Relaxed structures: Ni3Al4

A uniaxial stress strained Ni3Al4 along [010]. Positive strain is tensile. The atoms and the rest of the lattice relaxed, so that the only stress is the imposed one.

Ni3Al4 (C2/m), -2% uniaxial strain along [010], relaxed in PBEsol:
{"group": "C2/m", "cell": {"a": 11.351, "b": 3.764, "c": 4.787, "beta": 107.48}, "sites": [["Al", "4i", 0.0803, 0.5, 0.2989], ["Al", "4i", 0.1672, 0, 0.7972], ["Ni", "2a", 0, 0, 0], ["Ni", "4i", 0.2159, 0, 0.3267]]}

Ni3Al4 (C2/m), +2% uniaxial strain along [010], relaxed in PBEsol:
{"group": "C2/m", "cell": {"a": 11.334, "b": 3.918, "c": 4.694, "beta": 108.19}, "sites": [["Al", "4i", 0.0846, 0.5, 0.2838], ["Al", "4i", 0.1649, 0, 0.7866], ["Ni", "2a", 0, 0, 0], ["Ni", "4i", 0.2174, 0, 0.326]]}

Ni3Al4 (C2/m), +2% uniaxial strain along [010], other dimensions held, relaxed in PBEsol:
{"group": "C2/m", "cell": {"a": 11.293, "b": 3.918, "c": 4.752, "beta": 107.75}, "sites": [["Al", "4i", 0.0837, 0.5, 0.2852], ["Al", "4i", 0.1669, 0, 0.7912], ["Ni", "2a", 0, 0, 0], ["Ni", "4i", 0.2169, 0, 0.3276]]}
